Relaxed structures: SnSe

A uniaxial stress strained SnSe along [001]. Positive strain is tensile. The atoms and the rest of the lattice relaxed, so that the only stress is the imposed one.

SnSe (Fm-3m), -1.5% uniaxial strain along [001], relaxed in PBEsol (GPAW):
{"group": "I4/mmm", "cell": {"a": 4.203, "c": 5.849}, "sites": [["Se", "2b", 0, 0, 0.5], ["Sn", "2a", 0, 0, 0]]}

SnSe (Fm-3m), -0.75% uniaxial strain along [001], relaxed in PBEsol (GPAW):
{"group": "I4/mmm", "cell": {"a": 4.201, "c": 5.893}, "sites": [["Se", "2b", 0, 0, 0.5], ["Sn", "2a", 0, 0, 0]]}

SnSe (Fm-3m), +0.75% uniaxial strain along [001], relaxed in PBEsol (GPAW):
{"group": "I4/mmm", "cell": {"a": 4.196, "c": 5.982}, "sites": [["Se", "2b", 0, 0, 0.5], ["Sn", "2a", 0, 0, 0]]}

SnSe (Fm-3m), +1.5% uniaxial strain along [001], relaxed in PBEsol (GPAW):
{"group": "I4/mmm", "cell": {"a": 4.194, "c": 6.027}, "sites": [["Se", "2b", 0, 0, 0.5], ["Sn", "2a", 0, 0, 0]]}

SnSe (Fm-3m), +1.5% uniaxial strain along [001], other dimensions held, relaxed in PBEsol (GPAW):
{"group": "I4/mmm", "cell": {"a": 4.199, "c": 6.027}, "sites": [["Se", "2b", 0, 0, 0.5], ["Sn", "2a", 0, 0, 0]]}
